CaCo2GeP (I4mm)

CaCo2GeP was built from SrCo2GeP (I4mm) by replacing Sr by Ca.

Method
Structure relaxed by r2SCAN in our DFT code. Relaxed separately: PBEsol (our DFT code).

Computing times, on virtual CPUs of a shared AMD EPYC server
Method | k-points | One run
r2SCAN (our DFT code) | 10×10×10 | 60 s on 1 CPU
PBEsol (our DFT code) | 10×10×10 | 32 s on 1 CPU
OFR2 (VASP) | 10×10×10 | not given
r2SCAN+rVV10 (our DFT code) | 10×10×10 | 31 s on 1 CPU
HSE06 (our DFT code) | 8×8×8 | 69 s on 4 CPUs
PBEsol+DMFT (w2dynamics) | 12×12×12 | not given
One run is the wall time to compute the 5-atom cell from scratch, at fixed geometry with those k-points, plus any analysis of its bands, orbitals and charges, which differs between methods. DMFT's k-points and times are for primitive cells, which can have fewer atoms, and one run covers its bands and all the iterations of its loop.

The properties listed below are for a state with no moment on Co. The formation energy's elemental references include orthorhombic P. The plasma energy is the unscreened one, from the bands' slopes on the Fermi surface, which was sampled on a fine grid of its own, and not on the k-mesh. It is not the plasmon's energy, which is shifted by transitions between bands. Among metals that have been measured, Drude fits to optical data mostly come within 10% of such values for simple and noble metals. They are up to about 40% lower for transition metals and their compounds, and lower still for strongly correlated ones. The mean over directions is a root mean square. The resistivity is only the part that phonons cause in a perfect, ordered crystal, by the Boltzmann equation with harmonic phonons and no thermal expansion. In tests, half of 74 compounds measured 1.1 to 2 times r2SCAN's value, or 1.2 to 2.1 times PBEsol's, in part from their defects. A quarter measured more, carbides often several times as much, and a few about a third less than was computed. The mean over directions is the inverse of the mean conductivity, and is near a polycrystal's value.

Properties
Formation energy (eV/atom): r2SCAN gives −0.644, PBEsol gives −0.755
Volume per atom (Å³): r2SCAN gives 14.83, PBEsol gives 14.52
Resistivity from phonons at 300 K (mean over directions), in μΩ cm: r2SCAN gives 19.8, PBEsol gives 21.1
Drude plasma energy (mean over directions), in eV: r2SCAN gives 3.67, PBEsol gives 3.59

It has no band gap in r2SCAN, and the states at the Fermi level are mainly Co d. It has none in HSE06 either. Dynamical mean-field theory (PBEsol+DMFT in w2dynamics; U = 7.3 eV and J = 0.88 eV on Co d; a static U of 2 eV on P p) describes the paramagnet at 600 K. Such results depend on U and J, and some true Mott insulators stay metals. The paramagnet is a Fermi liquid. It has a mass enhancement of 1.4 and no large unscreened d moment.

Stability
At 0 K, r2SCAN finds no imaginary vibration in a supercell of 320 atoms.

Structure
The crystal is tetragonal (I4mm). Its primitive cell in fractional coordinates:
a, b, c = 3.826, 3.826, 5.742 Å; α, β, γ = 109.46°, 109.46°, 90°
P 0.3722 0.3722 0.7444
Co 0.765 0.265 0.53
Co 0.265 0.765 0.53
Ge 0.6349 0.6349 0.2698
Ca 0.0024 0.0024 0.0048